Relaxed structures: SnSTe

One point defect at a time was put into SnSTe: Te-on-S antisite (site 1 of 2); H interstitial. The perfect cell has 24 atoms. Its lattice was held, and the atoms relaxed.

SnSTe (P3m1), relaxed in PBE+D3(BJ) (GPAW):
{"group": "P3m1", "cell": {"a": 3.861, "c": 12.242}, "sites": [["S", "1a", 0, 0, 0.2539], ["S", "1b", "1/3", "2/3", 0.4871], ["Sn", "1a", 0, 0, 0.8791], ["Sn", "1c", "2/3", "1/3", 0.3707], ["Te", "1b", "1/3", "2/3", 0.0325], ["Te", "1c", "2/3", "1/3", 0.7267]]}

SnSTe (P3m1), relaxed in LDA (CP2K):
{"group": "P3m1", "cell": {"a": 3.848, "c": 12.077}, "sites": [["S", "1a", 0, 0, 0.2531], ["S", "1b", "1/3", "2/3", 0.4865], ["Sn", "1a", 0, 0, 0.8796], ["Sn", "1c", "2/3", "1/3", 0.37], ["Te", "1b", "1/3", "2/3", 0.0329], ["Te", "1c", "2/3", "1/3", 0.7279]]}

A neutral Te-on-S antisite (site 1 of 2) in SnSTe (P3m1), 24-atom cell, relaxed in PBE+D3(BJ) (GPAW):
{"group": "P3m1", "cell": {"a": 7.721, "c": 12.242}, "sites": [["S", "1c", "2/3", "1/3", 0.5052], ["S", "3d", 0.0005, 0.5002, 0.74], ["S", "3d", 0.1677, 0.3354, 0.5079], ["Sn", "1a", 0, 0, 0.1079], ["Sn", "1b", "1/3", "2/3", 0.6246], ["Sn", "3d", 0.3393, 0.1697, 0.624], ["Sn", "3d", 0.5001, 0.0002, 0.13], ["Te", "1a", 0, 0, 0.7761], ["Te", "1b", "1/3", "2/3", 0.2837], ["Te", "1c", "2/3", "1/3", 0.9737], ["Te", "3d", 0.177, 0.3541, 0.9676], ["Te", "3d", 0.3175, 0.1588, 0.2734]]}

A neutral Te-on-S antisite (site 1 of 2) in SnSTe (P3m1), 24-atom cell, relaxed in LDA (CP2K):
{"group": "P3m1", "cell": {"a": 7.695, "c": 12.077}, "sites": [["S", "1c", "2/3", "1/3", 0.504], ["S", "3d", 0.168, 0.3361, 0.5073], ["S", "3d", 0.5005, 0.001, 0.7396], ["Sn", "1a", 0, 0, 0.111], ["Sn", "1b", "1/3", "2/3", 0.6245], ["Sn", "3d", 0.3401, 0.1701, 0.6235], ["Sn", "3d", 0.5004, 0.0008, 0.1303], ["Te", "1a", 0, 0, 0.7728], ["Te", "1b", "1/3", "2/3", 0.2823], ["Te", "1c", "2/3", "1/3", 0.974], ["Te", "3d", 0.1761, 0.3522, 0.9693], ["Te", "3d", 0.3204, 0.1602, 0.2737]]}

A neutral H interstitial in SnSTe (P3m1), 24-atom cell, relaxed in PBE+D3(BJ) (GPAW):
25
Lattice="7.7215 0 0 -3.8607 6.687 0 0 0 12.2421" pbc="T T T"
Sn 3.858 0.004 1.362
Sn 5.789 3.314 1.546
Sn 3.86 6.668 1.547
Sn 1.932 3.316 1.554
Te 1.987 1.049 3.367
Te 5.731 1.048 3.363
Te 3.864 4.431 3.42
Te -0.004 4.49 3.368
H -0.031 2.792 5.059
S 0 2.226 6.342
S 3.866 2.202 6.317
S -1.894 5.542 6.337
S 1.9 5.545 6.337
Sn 3.863 4.45 7.746
Sn 2.052 1.045 7.821
Sn 5.681 1.049 7.814
Sn 0.003 4.464 7.812
S 0 0.034 9.147
S 1.929 3.321 9.188
S 5.798 3.318 9.189
S 0.007 6.636 9.314
Te 0.003 2.216 11.901
Te 3.858 2.279 11.853
Te -1.988 5.518 11.861
Te 1.986 5.517 11.865

A neutral H interstitial in SnSTe (P3m1), 24-atom cell, relaxed in LDA (CP2K):
25
Lattice="7.695 0 0 -3.8475 6.6641 0 0 0 12.0772" pbc="T T T"
Sn 3.847 0.006 1.347
Sn 1.922 3.297 1.518
Sn 5.773 3.297 1.517
Sn 3.847 6.64 1.517
Te 1.973 1.044 3.307
Te 5.722 1.044 3.307
Te 0 4.455 3.311
Te 3.848 4.407 3.35
H -0.001 2.799 4.978
S 3.847 2.191 6.243
S 0 2.237 6.274
S -1.887 5.53 6.261
S 1.888 5.53 6.261
Sn 2.039 1.046 7.718
Sn 5.657 1.046 7.718
Sn 3.848 4.438 7.653
Sn 0 4.452 7.715
S 0 0.037 9.034
S 1.916 3.308 9.075
S 5.779 3.308 9.075
S 0 6.621 9.188
Te 0 2.199 11.732
Te 3.847 2.259 11.693
Te -1.97 5.499 11.704
Te 1.969 5.499 11.704
